Relaxed structures: SrMn2F6

One point defect at a time was put into SrMn2F6: F vacancy; F interstitial; Li interstitial. The perfect cell has 27 atoms. Its lattice was held, and the atoms relaxed.

SrMn2F6 (P-31m), spin-polarized, relaxed in r2SCAN:
{"group": "P-31m", "cell": {"a": 5.536, "c": 5.151}, "sites": [["F", "6k", 0, 0.3562, 0.2803], ["Mn", "2d", "1/3", "2/3", 0.5], ["Sr", "1a", 0, 0, 0]]}

A neutral F vacancy in SrMn2F6 (P-31m), 27-atom cell, spin-polarized, relaxed in r2SCAN:
26
Lattice="5.5361 0 5.1512 -2.768 4.7944 5.1512 -2.768 -4.7944 5.1512" pbc="T T T"
Sr 0.024 0 0.04
F -1.767 -3.107 3.711
F 0.997 -1.658 3.679
F -2 0 3.721
F 0.997 1.658 3.679
F -1.767 3.107 3.711
F 3.61 0 3.751
Sr -0.031 0 5.176
F -0.981 -1.816 6.566
F -3.504 0 6.58
F 1.936 0 6.622
F -0.981 1.816 6.566
Mn -0.02 -3.317 7.688
Mn -2.75 -1.615 7.728
Mn 2.735 -1.613 7.744
Mn -2.75 1.615 7.728
Mn 2.735 1.613 7.744
Mn -0.02 3.317 7.688
F -1.923 0 8.815
F 0.971 -1.746 8.862
F 0.971 1.746 8.862
Sr 0.038 0 10.291
F 1.763 -3.095 11.764
F -1.005 -1.674 11.76
F -1.005 1.674 11.76
F 1.763 3.095 11.764

A neutral F vacancy in SrMn2F6 (P-31m), 27-atom cell, spin-polarized, relaxed in PBEsol:
26
Lattice="5.5119 0 5.1454 -2.756 4.7735 5.1454 -2.756 -4.7735 5.1454" pbc="T T T"
Sr 0.018 0 0.04
F -1.756 -3.103 3.708
F 0.99 -1.622 3.654
F -1.984 0 3.718
F 0.99 1.622 3.654
F -1.756 3.103 3.708
F 3.602 0 3.756
Sr -0.037 0 5.174
F -0.976 -1.829 6.549
F -0.976 1.829 6.549
F -3.486 0 6.572
F 1.914 0 6.619
Mn -0.021 -3.322 7.677
Mn -2.736 -1.612 7.717
Mn 2.717 -1.608 7.742
Mn -2.736 1.612 7.717
Mn 2.717 1.608 7.742
Mn -0.021 3.322 7.677
F -1.904 0 8.8
F 0.978 -1.735 8.867
F 0.978 1.735 8.867
Sr 0.042 0 10.281
F -1.01 -1.654 11.75
F -1.01 1.654 11.75
F 1.751 -3.089 11.754
F 1.751 3.089 11.754

A neutral F interstitial in SrMn2F6 (P-31m), 27-atom cell, spin-polarized, relaxed in r2SCAN:
28
Lattice="5.5361 0 5.1512 -2.768 4.7944 5.1512 -2.768 -4.7944 5.1512" pbc="T T T"
F -1.914 -0.012 3.675
F 0.971 1.654 3.676
F -1.77 3.062 3.677
F -1.422 -2.793 3.848
F 3.122 -0.169 3.861
Sr 0.166 -0.278 5.126
F 1.376 -2.368 6.026
F -3.544 -0.004 6.642
F -0.934 1.618 6.563
F -1.121 -1.709 6.681
F 2.043 0.122 6.688
F 1.78 3.058 6.652
Mn -2.767 1.585 7.588
Mn 0.012 3.187 7.595
Mn 0.082 -3.203 7.691
Mn 2.733 -1.673 7.689
Mn -2.754 -1.632 7.803
Mn 2.793 1.568 7.811
F -1.797 3.106 8.439
F -1.997 0.024 8.842
F 0.976 1.737 8.849
F 0.949 -1.641 8.861
Sr 2.677 -4.639 10.102
Sr -0.136 0.225 10.454
F -3.439 0.025 11.582
F 1.702 3 11.581
F 1.768 -3.059 11.764
F -0.536 0.912 12.877

A neutral F interstitial in SrMn2F6 (P-31m), 27-atom cell, spin-polarized, relaxed in PBEsol:
28
Lattice="5.5119 0 5.1454 -2.756 4.7735 5.1454 -2.756 -4.7735 5.1454" pbc="T T T"
F -1.9 -0.027 3.674
F 0.97 1.63 3.674
F -1.765 3.055 3.67
F -1.409 -2.795 3.85
F 3.127 -0.172 3.846
Sr 0.159 -0.281 5.123
F 1.362 -2.364 6.013
F -3.531 0.009 6.628
F -0.933 1.611 6.563
F 1.758 3.066 6.622
F -1.121 -1.703 6.675
F 2.033 0.118 6.672
Mn -2.756 1.578 7.583
Mn 0.012 3.178 7.579
Mn 0.083 -3.19 7.682
Mn 2.721 -1.667 7.682
Mn -2.738 -1.628 7.803
Mn 2.779 1.557 7.799
F -1.781 3.087 8.446
F 0.943 -1.635 8.844
F -1.983 0.005 8.837
F 0.99 1.723 8.833
Sr 2.664 -4.614 10.087
Sr -0.135 0.239 10.447
F -3.45 0.035 11.575
F 1.694 3.003 11.576
F 1.753 -3.042 11.76
F -0.526 0.919 12.862

A neutral Li interstitial in SrMn2F6 (P-31m), 27-atom cell, spin-polarized, relaxed in r2SCAN:
{"group": "R32", "cell": {"a": 9.589, "c": 15.454}, "sites": [["F", "18f", 0.0828, 0.8688, 0.7465], ["F", "18f", 0.087, 0.8924, 0.415], ["F", "18f", 0.1, 0.8811, 0.0712], ["Li", "3b", 0, 0, 0.5], ["Mn", "3a", 0, 0, 0], ["Mn", "6c", 0, 0, 0.3213], ["Mn", "9d", 0, 0.6633, 0], ["Sr", "9e", 0, 0.3411, 0.5]]}

A neutral Li interstitial in SrMn2F6 (P-31m), 27-atom cell, spin-polarized, relaxed in PBEsol:
{"group": "R32", "cell": {"a": 9.547, "c": 15.436}, "sites": [["F", "18f", 0.0863, 0.8715, 0.7452], ["F", "18f", 0.0906, 0.8929, 0.4155], ["F", "18f", 0.1005, 0.8818, 0.0718], ["Li", "3b", 0, 0, 0.5], ["Mn", "3a", 0, 0, 0], ["Mn", "6c", 0, 0, 0.3232], ["Mn", "9d", 0, 0.6625, 0], ["Sr", "9e", 0, 0.3426, 0.5]]}
